Cubic NbMnRuGa from first principles

The starting structure is a calculated one from the Open Quantum Materials Database.

Structure relaxed by PBEsol in the program VASP. Relaxed separately: the machine-learned potential MACE-MPA-0 and r2SCAN+rVV10 (VASP).

Computing times, on virtual CPUs of a shared Intel Xeon server
Method | k-points | One run
PBEsol (VASP) | 10×10×10 | not given
TM (VASP) | 10×10×10 | not given
r2SCAN+rVV10 (VASP) | 10×10×10 | not given
MACE-MPA-0 | n/a | under 1 s on 1 CPU
PBEsol+DMFT (w2dynamics) | 16×16×16 | 14 min on 8 CPUs
One run is the wall time to compute the 4-atom cell from scratch, at fixed geometry with those k-points, plus any analysis of its bands, orbitals and charges, which differs between methods. DMFT's k-points and times are for primitive cells, which can have fewer atoms, and one run covers its bands and all the iterations of its loop.

The formation energy's elemental references include antiferromagnetic fcc Mn. The orbital moments come from the runs for the magnetic anisotropy, which add spin-orbit coupling to each method's collinear density on a finer k-mesh than the one listed (in the first method, 13×13×13), with the spins along a cube axis. The element is Mn. Such a moment is a mean over its atoms, is positive along an atom's spin, and counts only what lies near the atom, in a way that differs between programs. In tests, PBEsol's were about right for Ni, but 25 to 40% below the measured ones for Fe and Co. Bulk NbMnRuGa was computed with parallel spins. At its relaxed geometry under PBEsol, one antiparallel start ends about 30 meV per magnetic atom higher, and no other order was tried.

The crystal is cubic (F-43m). Its primitive cell in extended XYZ format, in Å:
4
Lattice="-2.1338 -2.1338 3.0177 0 -4.2676 0 2.1338 -2.1338 3.0177" pbc="T T T"
Mn 0 -6.401 4.527
Ga 0 -4.268 3.018
Nb 0 0 0
Ru 0 -2.134 1.509

At 0 K, PBEsol finds no imaginary vibration at the zone centre.

Formation energy (eV/atom): PBEsol gives −0.306, MACE-MPA-0 gives −0.316
Spin moment per atom (μB): PBEsol gives 0.23, r2SCAN+rVV10 gives 0.89
Volume per atom (Å³): PBEsol gives 13.74, MACE-MPA-0 gives 14.51
Orbital moment of the most magnetic element (μB): PBEsol gives 0.039

It has no band gap in PBEsol, and the states at the Fermi level are mainly Mn d and Ru d. Dynamical mean-field theory (PBEsol+DMFT in w2dynamics; U = 6 eV and J = 0.76 eV on Mn d; U = 3 eV and J = 0.48 eV on Nb d; U = 4.7 eV and J = 0.62 eV on Ru d) describes the paramagnet at 600 K. Such results depend on U and J. The paramagnet is a metal whose quasiparticles are damped, so its mass enhancement is rough. It has a mass enhancement of 2.0 and unscreened d moments of up to 1.2 μB.